Relaxed structures: Hf3WO8

Biaxial strain was applied to Hf3WO8 in the (001) plane. Positive strain is tensile. Indices refer to the conventional cell of the ordered crystal (Cmmm). On the tetragonal axes of the simpler crystal in which Hf and W aren't told apart, (001) is of the type {001}. The atoms and the rest of the lattice relaxed, so that the only stress is the imposed one.

Hf3WO8 (Cmmm), relaxed in PBE (VASP):
{"group": "Cmmm", "cell": {"a": 6.823, "b": 6.905, "c": 6.342}, "sites": [["Hf", "2a", 0, 0, 0], ["Hf", "4l", 0, 0.5, 0.2505], ["O", "4g", 0.1953, 0.5, 0], ["O", "4h", 0.2033, 0.5, 0.5], ["O", "8n", 0, 0.1965, 0.2571], ["W", "2d", 0, 0, 0.5]]}

Hf3WO8 (Cmmm), -0.5% biaxial strain in the (001) plane, relaxed in PBE (VASP):
{"group": "Cmmm", "cell": {"a": 6.788, "b": 6.87, "c": 6.37}, "sites": [["Hf", "2a", 0, 0, 0], ["Hf", "4l", 0, 0.5, 0.2505], ["O", "4g", 0.1949, 0.5, 0], ["O", "4h", 0.2029, 0.5, 0.5], ["O", "8n", 0, 0.1959, 0.2566], ["W", "2d", 0, 0, 0.5]]}

Hf3WO8 (Cmmm), -1% biaxial strain in the (001) plane, relaxed in PBE (VASP):
{"group": "Cmmm", "cell": {"a": 6.754, "b": 6.836, "c": 6.399}, "sites": [["Hf", "2a", 0, 0, 0], ["Hf", "4l", 0, 0.5, 0.2506], ["O", "4g", 0.1945, 0.5, 0], ["O", "4h", 0.2025, 0.5, 0.5], ["O", "8n", 0, 0.1954, 0.2561], ["W", "2d", 0, 0, 0.5]]}

Hf3WO8 (Cmmm), -1.5% biaxial strain in the (001) plane, relaxed in PBE (VASP):
{"group": "Cmmm", "cell": {"a": 6.72, "b": 6.801, "c": 6.43}, "sites": [["Hf", "2a", 0, 0, 0], ["Hf", "4l", 0, 0.5, 0.2506], ["O", "4g", 0.194, 0.5, 0], ["O", "4h", 0.2021, 0.5, 0.5], ["O", "8n", 0, 0.1948, 0.2555], ["W", "2d", 0, 0, 0.5]]}

Hf3WO8 (Cmmm), -1.5% biaxial strain in the (001) plane, other dimensions held, relaxed in PBE (VASP):
{"group": "Cmmm", "cell": {"a": 6.72, "b": 6.801, "c": 6.342}, "sites": [["Hf", "2a", 0, 0, 0], ["Hf", "4l", 0, 0.5, 0.2505], ["O", "4g", 0.195, 0.5, 0], ["O", "4h", 0.2029, 0.5, 0.5], ["O", "8n", 0, 0.196, 0.2563], ["W", "2d", 0, 0, 0.5]]}
